Relaxed structures: ZrN

The amount of P in ZrN was varied, by putting it in place of one N atom in cells of 36, 16 and 8 atoms. In each cell the atoms and the lattice relaxed.

P substituting for N in ZrN (P63/mmc), 5.56% P, relaxed in r2SCAN (VASP):
{"group": "R-3m", "cell": {"a": 9.652, "c": 16.623}, "sites": [["N", "3b", 0, 0, 0.5], ["N", "6c", 0, 0, 0.1699], ["N", "6c", 0, 0, 0.3346], ["N", "18f", 0, 0.3369, 0], ["N", "18g", 0, 0.3285, 0.5], ["P", "3a", 0, 0, 0], ["Zr", "18h", 0.0984, 0.5492, 0.5793], ["Zr", "18h", 0.1104, 0.2207, 0.2505], ["Zr", "18h", 0.1108, 0.2217, 0.5828]]}

P substituting for N in ZrN (P63/mmc), 5.56% P, relaxed in PBEsol (VASP):
{"group": "R-3m", "cell": {"a": 9.585, "c": 16.475}, "sites": [["N", "3b", 0, 0, 0.5], ["N", "6c", 0, 0, 0.1693], ["N", "6c", 0, 0, 0.3342], ["N", "18f", 0, 0.3366, 0], ["N", "18g", 0, 0.3285, 0.5], ["P", "3a", 0, 0, 0], ["Zr", "18h", 0.0984, 0.5492, 0.5793], ["Zr", "18h", 0.1106, 0.2212, 0.2503], ["Zr", "18h", 0.1108, 0.2216, 0.583]]}

P substituting for N in ZrN (P63/mmc), 12.5% P, relaxed in r2SCAN (VASP):
{"group": "C2/m", "cell": {"a": 11.204, "b": 6.501, "c": 7.946, "beta": 134.61}, "sites": [["N", "2b", 0, 0.5, 0], ["N", "4f", 0.25, 0.25, 0.5], ["N", "4h", 0, 0.2585, 0.5], ["N", "4i", 0.2416, 0.5, 0.9903], ["P", "2a", 0, 0, 0], ["Zr", "4i", 0.0414, 0.5, 0.3321], ["Zr", "4i", 0.0487, 0, 0.3539], ["Zr", "8j", 0.2197, 0.2631, 0.1735]]}

P substituting for N in ZrN (P63/mmc), 12.5% P, relaxed in PBEsol (VASP):
{"group": "C2/m", "cell": {"a": 11.105, "b": 6.455, "c": 7.884, "beta": 134.62}, "sites": [["N", "2b", 0, 0.5, 0], ["N", "4f", 0.25, 0.25, 0.5], ["N", "4h", 0, 0.2578, 0.5], ["N", "4i", 0.2437, 0.5, 0.9919], ["P", "2a", 0, 0, 0], ["Zr", "4i", 0.0421, 0.5, 0.3324], ["Zr", "4i", 0.0476, 0, 0.3527], ["Zr", "8j", 0.22, 0.2626, 0.1735]]}

P substituting for N in ZrN (P63/mmc), 25% P, relaxed in r2SCAN (VASP):
8
Lattice="0 1.6385 -2.8381 0 1.6385 2.8381 11.6509 0 0" pbc="T T T"
Zr 4.438 1.639 -0.946
Zr 9.829 1.639 -0.946
P 0 0 0
N 3.108 0 0
N 5.825 0 0
N 8.543 0 0
Zr 1.822 1.639 0.946
Zr 7.213 1.639 0.946

P substituting for N in ZrN (P63/mmc), 25% P, relaxed in PBEsol (VASP):
8
Lattice="0 1.6241 -2.8131 0 1.6241 2.8131 11.5725 0 0" pbc="T T T"
Zr 4.415 1.624 -0.938
Zr 9.753 1.624 -0.938
P 0 0 0
N 3.093 0 0
N 5.786 0 0
N 8.479 0 0
Zr 1.82 1.624 0.938
Zr 7.157 1.624 0.938

P substituting for N in ZrN (P63/mmc), 25% P, relaxed in PBE (GPAW):
8
Lattice="0 1.6362 -2.8341 0 1.6362 2.8341 11.6577 0 0" pbc="T T T"
Zr 4.446 1.636 -0.945
Zr 9.827 1.636 -0.945
P 0 0 0
N 3.114 0 0
N 5.829 0 0
N 8.544 0 0
Zr 1.831 1.636 0.945
Zr 7.211 1.636 0.945
